Relaxed structures from a DFT study of Al on Pb's site in Pb2ZrTiO6 (R3m)

They can include metastable forms and reference structures, such as a clean host or a free molecule. Learned potentials proposed many of the starting structures, and made any amorphous part.

A periodic cell (36 O, 12 Pb, 6 Ti and 6 Zr atoms), relaxed in r2SCAN:
60
Lattice="5.7339 -6.621 -4.7477 -2.867 8.2762 -4.7477 5.7339 6.621 4.7477" pbc="T T T"
O 4.217 2.431 -7.608
Ti 2.868 1.653 -6.249
O 5.731 -1.65 -5.317
O 4.295 0.824 -5.31
O 2.863 3.315 -5.317
O 1.429 5.789 -5.31
O 4.304 5.79 -5.309
O 7.162 5.789 -5.31
Pb 5.737 3.314 -4.777
Zr 5.735 -0.002 -3.869
Zr 2.869 4.964 -3.87
Zr 8.603 4.964 -3.87
O 4.217 -0.88 -2.86
O 7.249 -0.882 -2.862
O 5.732 1.755 -2.867
O 1.351 4.086 -2.86
O 4.382 4.084 -2.861
O 7.085 4.086 -2.86
O 2.865 6.721 -2.867
O 8.599 6.721 -2.867
O 1.515 9.05 -2.862
O 7.249 9.05 -2.861
O 4.217 9.052 -2.86
Pb 5.736 -3.303 -2.438
Pb 2.872 1.663 -2.438
Pb 8.606 1.663 -2.438
Pb 0.003 6.63 -2.439
Pb 5.737 6.631 -2.439
Ti 2.868 -1.657 -1.501
Ti 8.602 -1.657 -1.501
Ti 0.002 3.309 -1.501
Ti 5.736 3.309 -1.501
Ti 2.868 8.275 -1.501
O 2.863 0.005 -0.57
O 8.597 0.005 -0.57
O 1.429 2.48 -0.562
O 4.304 2.48 -0.56
O 7.163 2.48 -0.562
O 10.038 2.48 -0.56
O 5.731 4.971 -0.569
O 1.436 7.446 -0.561
O 4.295 7.445 -0.562
O 7.17 7.446 -0.561
O 2.863 9.936 -0.569
O 4.304 12.411 -0.561
Pb 5.737 0.003 -0.031
Pb 2.869 4.97 -0.031
Pb 8.603 4.97 -0.031
Pb 5.737 9.934 -0.029
Zr 2.868 1.653 0.878
Zr 8.602 1.653 0.878
Zr 5.735 6.619 0.879
O 2.866 3.41 1.881
O 8.6 3.41 1.881
O 4.217 5.741 1.888
O 7.249 5.739 1.886
O 5.732 8.376 1.881
O 4.382 10.705 1.887
Pb 5.736 3.318 2.311
Pb 5.736 6.624 4.717

A periodic cell (1 Al, 36 O, 11 Pb, 6 Ti and 6 Zr atoms, charge -1), relaxed in r2SCAN:
60
Lattice="5.7339 -6.621 -4.7477 -2.867 8.2762 -4.7477 5.7339 6.621 4.7477" pbc="T T T"
Al 2.856 1.664 -8.855
O 4.151 2.392 -7.607
Ti 2.854 1.653 -6.141
O 5.728 -1.632 -5.34
O 4.3 0.797 -5.275
O 7.092 5.677 -5.346
O 1.452 5.786 -5.326
O 4.295 5.759 -5.325
O 2.858 3.291 -5.237
Pb 5.771 3.398 -4.812
Zr 5.744 0.023 -3.889
Zr 2.875 4.966 -3.891
Zr 8.597 5.045 -3.932
O 7.201 -0.973 -2.89
O 4.244 -0.922 -2.894
O 4.398 4.106 -2.861
O 7.114 4.101 -2.869
O 1.31 4.164 -2.885
O 2.879 6.735 -2.877
O 8.59 6.782 -2.89
O 1.488 9.053 -2.875
O 4.243 9.071 -2.874
O 5.748 1.751 -2.842
O 7.285 8.996 -2.833
Pb 5.772 -3.209 -2.475
Pb 2.854 1.637 -2.416
Pb 8.632 1.767 -2.445
Pb 0.058 6.585 -2.424
Pb 5.703 6.597 -2.372
Ti 2.879 -1.667 -1.528
Ti 8.605 -1.636 -1.529
Ti 0.008 3.314 -1.527
Ti 5.734 3.309 -1.492
Ti 2.882 8.283 -1.507
O 2.969 -0.011 -0.616
O 8.474 -0.006 -0.609
O 4.298 2.488 -0.557
O 1.472 2.571 -0.606
O 9.981 2.59 -0.604
O 5.706 4.97 -0.551
O 1.452 7.445 -0.564
O 4.304 7.459 -0.552
O 2.86 9.923 -0.562
O 4.369 12.3 -0.595
O 7.163 2.506 -0.546
O 7.16 7.395 -0.501
Pb 2.853 4.895 -0.062
Pb 8.626 4.92 -0.066
Pb 5.703 9.991 -0.082
Pb 5.75 0.021 -0.049
Zr 2.811 1.593 0.839
Zr 8.673 1.608 0.823
Zr 5.731 6.619 0.952
O 2.806 3.348 1.841
O 8.65 3.363 1.847
O 4.35 10.739 1.839
O 4.177 5.676 1.854
O 7.261 5.684 1.868
O 5.718 8.421 1.851
Pb 5.749 3.346 2.285

A periodic cell (1 Al, 36 O, 11 Pb, 6 Ti and 6 Zr atoms, charge +1), relaxed in r2SCAN:
60
Lattice="5.7339 -6.621 -4.7477 -2.867 8.2762 -4.7477 5.7339 6.621 4.7477" pbc="T T T"
O 4.145 2.359 -7.838
Ti 2.866 1.669 -6.295
O 3 3.316 -5.384
O 5.831 -1.622 -5.336
O 4.353 0.9 -5.33
O 7.049 5.702 -5.263
O 4.225 5.875 -5.324
O 1.329 5.801 -5.248
Pb 5.647 3.244 -4.848
Al -1.701 7.591 -4.248
Zr 5.657 0.007 -3.907
Zr 8.534 4.888 -3.884
Zr 2.919 4.973 -3.927
O 8.705 6.774 -3.021
O 7.197 -0.894 -2.893
O 5.871 1.731 -2.873
O 4.388 4.004 -2.893
O 1.388 4.113 -2.894
O 4.238 8.951 -2.924
O 4.166 -0.863 -2.808
O 7.135 4.069 -2.753
O 2.825 6.666 -2.815
O 1.504 9.051 -2.809
O 7.103 8.981 -2.672
Pb 5.961 -3.277 -2.547
Pb 8.384 1.655 -2.455
Pb 2.667 1.759 -2.472
Pb 5.728 6.828 -2.496
Pb 0.34 6.482 -2.395
Ti 2.957 -1.707 -1.626
Ti 8.653 -1.634 -1.471
Ti -0.051 3.268 -1.486
Ti 5.692 3.335 -1.496
Ti 2.898 8.347 -1.537
O 4.301 2.397 -0.579
O 1.491 2.624 -0.573
O 7.29 7.311 -0.56
O 4.386 7.508 -0.581
O 2.995 9.971 -0.575
O 2.545 -0.04 -0.483
O 8.49 0.015 -0.549
O 7.136 2.462 -0.518
O 10.048 2.555 -0.469
O 5.744 4.922 -0.513
O 1.522 7.437 -0.526
O 4.131 12.688 -0.481
Pb 8.37 5.06 -0.2
Pb 5.903 0.047 -0.114
Pb 2.727 4.99 -0.087
Pb 5.7 9.965 -0.047
Zr 2.956 1.695 0.845
Zr 8.712 1.658 0.87
Zr 5.649 6.636 0.887
O 7.187 5.665 1.803
O 2.695 3.359 1.932
O 4.204 5.683 1.923
O 5.841 8.382 1.902
O 4.396 10.709 1.87
O 8.422 3.34 2.043
Pb 5.823 3.496 2.25

A periodic cell (1 Al, 36 O, 11 Pb, 6 Ti and 6 Zr atoms, atomic moments summing to 0.4 μB), relaxed in r2SCAN:
60
Lattice="5.7339 -6.621 -4.7477 -2.867 8.2762 -4.7477 5.7339 6.621 4.7477" pbc="T T T"
Al 2.863 1.66 -8.784
O 4.146 2.392 -7.703
Ti 2.858 1.649 -6.109
O 5.725 -1.648 -5.332
O 4.291 0.814 -5.301
O 2.854 3.286 -5.273
O 7.116 5.708 -5.327
O 1.445 5.8 -5.322
O 4.3 5.767 -5.317
Pb 5.775 3.401 -4.807
Zr 5.752 0.023 -3.883
Zr 2.87 4.968 -3.895
Zr 8.601 4.992 -3.919
O 8.6 6.79 -2.962
O 7.302 8.994 -2.952
O 7.204 -0.957 -2.876
O 4.242 -0.915 -2.892
O 5.733 1.754 -2.854
O 4.393 4.11 -2.867
O 7.102 4.095 -2.867
O 1.312 4.152 -2.883
O 2.874 6.721 -2.872
O 1.499 9.04 -2.863
O 4.229 9.059 -2.86
Pb 5.778 -3.161 -2.485
Pb 2.857 1.628 -2.412
Pb 8.632 1.744 -2.443
Pb 0.085 6.557 -2.442
Pb 5.667 6.588 -2.409
Ti 2.861 -1.653 -1.515
Ti 8.623 -1.627 -1.505
Ti 0.011 3.286 -1.503
Ti 5.732 3.312 -1.503
Ti 2.877 8.281 -1.501
O 2.936 0.002 -0.607
O 8.513 -0.001 -0.591
O 1.466 2.54 -0.589
O 4.302 2.486 -0.559
O 7.167 2.504 -0.556
O 9.999 2.54 -0.582
O 5.711 4.972 -0.563
O 1.445 7.429 -0.568
O 4.301 7.449 -0.555
O 2.856 9.919 -0.553
O 4.347 12.333 -0.582
O 7.165 7.423 -0.544
Pb 5.748 0.002 -0.055
Pb 2.852 4.918 -0.056
Pb 5.697 9.979 -0.057
Pb 8.631 4.922 -0.048
Zr 8.612 1.639 0.843
Zr 2.864 1.629 0.854
Zr 5.721 6.612 0.926
O 2.832 3.368 1.861
O 8.619 3.383 1.86
O 4.19 5.698 1.872
O 7.257 5.706 1.867
O 5.736 8.404 1.856
O 4.35 10.709 1.863
Pb 5.747 3.347 2.292

A periodic cell (1 Al, 36 O, 11 Pb, 6 Ti and 6 Zr atoms, charge -1), relaxed in r2SCAN:
60
Lattice="5.7339 -6.621 -4.7477 -2.867 8.2762 -4.7477 5.7339 6.621 4.7477" pbc="T T T"
O 4.211 2.452 -7.666
Ti 2.863 1.651 -6.255
O 4.323 0.834 -5.359
O 2.848 3.342 -5.378
O 5.737 -1.656 -5.287
O 1.443 5.844 -5.271
O 4.293 5.822 -5.323
O 7.159 5.808 -5.327
Pb 5.759 3.313 -4.76
Pb 2.886 8.18 -4.776
Zr 5.649 0.056 -3.858
Zr 2.875 4.852 -3.868
Zr 8.601 4.991 -3.877
O 4.257 -1.026 -2.869
O 7.23 -0.857 -2.888
O 5.901 1.799 -2.887
O 1.257 4.189 -2.876
O 4.477 4.173 -2.88
O 2.871 6.67 -2.885
O 8.604 6.747 -2.888
O 1.51 9.017 -2.886
O 4.214 9.007 -2.856
O 7.254 9.033 -2.887
O 7.107 4.146 -2.825
Pb 5.705 -3.244 -2.458
Pb 8.597 1.676 -2.464
Pb 0.056 6.553 -2.436
Pb 5.698 6.564 -2.447
Al 2.865 1.651 -1.918
Ti 2.89 -1.652 -1.512
Ti 8.591 -1.638 -1.525
Ti 0.004 3.314 -1.506
Ti 5.728 3.312 -1.501
Ti 2.879 8.274 -1.497
O 2.865 0.1 -0.721
O 1.515 2.419 -0.722
O 4.21 2.422 -0.724
O 8.588 0.017 -0.587
O 1.449 7.408 -0.571
O 4.282 7.409 -0.556
O 7.153 7.424 -0.608
O 7.156 2.528 -0.505
O 10.052 2.507 -0.507
O 5.701 4.959 -0.536
O 2.862 9.902 -0.53
O 4.323 12.416 -0.531
Pb 8.602 4.93 -0.051
Pb 2.88 5.094 -0.04
Pb 5.716 9.953 -0.026
Zr 8.593 1.628 0.885
Zr 2.884 1.671 0.918
Zr 5.821 6.685 0.899
O 8.602 3.344 1.943
O 2.868 3.429 1.854
O 7.187 5.573 1.883
O 4.24 5.761 1.865
O 5.581 8.423 1.874
O 4.349 10.751 1.922
Pb 5.793 3.441 2.29
Pb 5.727 6.647 4.714

A periodic cell (1 Al, 36 O, 11 Pb, 6 Ti and 6 Zr atoms, charge +1), relaxed in r2SCAN:
60
Lattice="5.7339 -6.621 -4.7477 -2.867 8.2762 -4.7477 5.7339 6.621 4.7477" pbc="T T T"
O 4.163 2.473 -7.629
Ti 2.93 1.671 -6.224
O 4.292 0.793 -5.302
O 2.803 3.327 -5.279
O 4.276 5.819 -5.313
O 7.118 5.823 -5.263
O 5.882 -1.711 -5.228
O 1.398 5.834 -5.246
Pb 0.292 3.261 -4.836
Pb 5.903 3.356 -4.805
Pb 8.406 8.214 -4.659
Zr 5.672 0.037 -3.863
Zr 2.971 4.931 -3.816
O 4.28 -0.975 -2.852
O 7.278 -0.779 -2.87
O 5.871 1.786 -2.851
O 1.336 4.227 -2.872
O 7.137 4.17 -2.911
O 2.86 6.743 -2.864
O 8.521 6.703 -2.886
O 1.403 8.942 -2.881
O 4.111 9.198 -2.891
O 1.591 -0.553 -2.846
O 0.336 1.686 -2.849
O 4.46 4.133 -2.765
O 7.183 9.05 -2.849
Pb 5.996 6.493 -2.564
Pb 5.881 -3.289 -2.457
Pb 8.444 1.643 -2.481
Pb 0.226 6.687 -2.515
Al 1.708 0.978 -1.897
Ti 2.955 -1.704 -1.528
Ti 8.625 -1.639 -1.511
Ti 5.684 3.261 -1.489
Ti -0.032 3.376 -1.515
Ti 2.907 8.285 -1.534
O 2.795 0.115 -0.719
O 1.549 2.372 -0.749
O 7.258 2.496 -0.621
O 1.455 7.427 -0.569
O 7.185 7.462 -0.607
O 2.736 9.959 -0.598
O 4.297 12.46 -0.591
O 8.597 0.004 -0.523
O 10.144 2.48 -0.495
O 5.927 4.967 -0.513
O 4.283 7.542 -0.507
O 4.482 2.529 -0.338
Pb 5.784 0.005 -0.072
Pb 2.727 4.987 -0.082
Pb 8.55 5.066 -0.106
Zr 5.618 6.578 0.722
Zr 2.882 1.672 0.834
Zr 8.6 1.717 0.845
Zr 3.011 11.545 0.828
O 2.707 3.422 1.853
O 8.429 3.496 1.86
O 4.244 5.722 1.899
O 4.413 10.597 1.917
Pb 5.827 3.279 2.247
